Relaxed structures: Nb4V2Mo3

Films of Nb4V2Mo3 were cut with (0001) or (10-10) faces. Each has the bulk's composition, and bare surfaces. Indices refer to the conventional cell of the ordered crystal (P-3m1). The in-plane lattice was held at the bulk's, and all atoms relaxed.

Nb4V2Mo3 (P-3m1), relaxed in r2SCAN+SOC:
{"group": "P-3m1", "cell": {"a": 4.526, "c": 8.169}, "sites": [["Mo", "1a", 0, 0, 0], ["Mo", "2d", "1/3", "2/3", 0.4483], ["Nb", "2c", 0, 0, 0.3292], ["Nb", "2d", "1/3", "2/3", 0.1099], ["V", "2d", "1/3", "2/3", 0.7697]]}

The (0001) surface of Nb4V2Mo3 (P-3m1), 16.3 Å film, relaxed in r2SCAN:
18
Lattice="4.5255 0 0 -2.2627 3.9192 0 0 0 28.4195" pbc="T T F"
Mo 2.263 1.306 6.775
Nb 0 0 7.423
V 0 2.613 8.179
Nb 2.263 1.306 9.239
Mo 0 0 10.111
Nb 0 2.613 11.031
V 2.263 1.306 11.996
Nb 0 0 12.802
Mo 0 2.613 13.785
Mo 2.263 1.306 14.635
Nb 0 0 15.617
V 0 2.613 16.423
Nb 2.263 1.306 17.389
Mo 0 0 18.309
Nb 0 2.613 19.181
V 2.263 1.306 20.241
Nb 0 0 20.996
Mo 0 2.613 21.644

The (0001) surface of Nb4V2Mo3 (P-3m1), 16.3 Å film, relaxed in PBEsol:
18
Lattice="4.4801 0 0 -2.24 3.8798 0 0 0 28.4195" pbc="T T F"
Mo 2.24 1.293 6.816
Nb 0 0 7.452
V 0 2.587 8.212
Nb 2.24 1.293 9.271
Mo 0 0 10.131
Nb 0 2.587 11.042
V 2.24 1.293 11.997
Nb 0 0 12.814
Mo 0 2.587 13.783
Mo 2.24 1.293 14.636
Nb 0 0 15.605
V 0 2.587 16.422
Nb 2.24 1.293 17.378
Mo 0 0 18.288
Nb 0 2.587 19.149
V 2.24 1.293 20.208
Nb 0 0 20.968
Mo 0 2.587 21.604

The (0001) surface of Nb4V2Mo3 (P-3m1), 16.3 Å film, relaxed in r2SCAN+SOC:
18
Lattice="4.5256 0 0 -2.2628 3.9193 0 0 0 28.4195" pbc="T T F"
Mo 2.263 1.306 6.774
Nb 0 0 7.424
V 0 2.613 8.178
Nb 2.263 1.306 9.239
Mo 0 0 10.111
Nb 0 2.613 11.031
V 2.263 1.306 11.996
Nb 0 0 12.802
Mo 0 2.613 13.785
Mo 2.263 1.306 14.634
Nb 0 0 15.617
V 0 2.613 16.423
Nb 2.263 1.306 17.389
Mo 0 0 18.309
Nb 0 2.613 19.18
V 2.263 1.306 20.242
Nb 0 0 20.996
Mo 0 2.613 21.645

The (10-10) surface of Nb4V2Mo3 (P-3m1), 7.8 Å film, relaxed in r2SCAN+SOC:
18
Lattice="4.5256 0 0 0 8.1695 0 0 0 19.4665" pbc="T T F"
Nb 0 0.928 6.58
Mo 0 3.791 6.725
V 0 6.427 6.665
Nb 2.263 2.691 7.741
Mo 2.263 0.006 7.784
Nb 2.263 5.486 7.751
V 0 1.856 9.019
Mo 0 4.51 9.083
Nb 0 7.265 9.068
Nb 2.263 0.905 10.398
Mo 2.263 3.66 10.384
V 2.263 6.314 10.447
Nb 0 2.683 11.716
Nb 0 5.478 11.725
Mo 0 8.164 11.683
Mo 2.263 4.378 12.741
V 2.263 1.742 12.802
Nb 2.263 7.241 12.886
